Monoclinic PtSiSe2S2 from first principles

PtSiSe2S2 was derived from PtSiSe2Te2 (C2/m; itself made from PtTe2 by substitution) by replacing Te by S.

Method
We optimised the atoms and lattice with plane-wave PBE+D3(BJ) in VASP, keeping the symmetry. We then ran LDA (GPAW) on the result. For comparison we relaxed it with the machine-learned potential PET-MAD-S 1.6+D3(BJ).

Computing times, on virtual CPUs of a shared server
Method | k-points | One run
PBE+D3(BJ) (VASP) | 8×8×5 | not given
LDA (GPAW) | 8×8×5 | 2.5 min on 2 CPUs
revTPSS (VASP) | 8×8×5 | not given
PET-MAD-S 1.6+D3(BJ) | n/a | under 1 s on 1 CPU
One run is the wall time to compute the 6-atom cell from scratch, at fixed geometry with those k-points, plus any analysis of its bands, orbitals and charges, which differs between methods.

Spin-orbit coupling is left out of the properties listed below, though the crystal holds Pt. The formation energy's elemental references include the S8 molecule. In PBE+D3(BJ), the conduction edge lies off the points of symmetry and was only roughly located, which at times puts the electron mass 10% or more off.

Structure
The crystal is monoclinic (C2/m). Its primitive cell in extended XYZ format, in Å:
6
Lattice="6.466 -1.7534 0.4607 6.466 1.7534 0.4607 -3.3144 0 4.995" pbc="T T T"
Si 4.809 0 2.958
Se 9.537 0 3.401
Se 0.08 0 2.515
S 4.749 0 5.236
S 4.869 0 0.68
Pt 0 0 0

Properties
Band gap (eV): PBE+D3(BJ) gives 0.50, LDA gives 0.39
Formation energy (eV/atom): PBE+D3(BJ) gives −0.502, PET-MAD-S 1.6+D3(BJ) gives −0.559
Volume per atom (Å³): PBE+D3(BJ) gives 19.77, PET-MAD-S 1.6+D3(BJ) gives 20.11
Bulk modulus (GPa): PET-MAD-S 1.6+D3(BJ) gives 39
Harmonic-mean electron mass (m_e): PBE+D3(BJ) gives 0.356, LDA gives 0.338

In PBE+D3(BJ) the gap is indirect; the valence edge is mainly Se p and S p; the conduction edge is mainly Pt d and S p.

Stability
At 0 K, PET-MAD-S 1.6+D3(BJ) finds no imaginary vibration in a supercell of 48 atoms.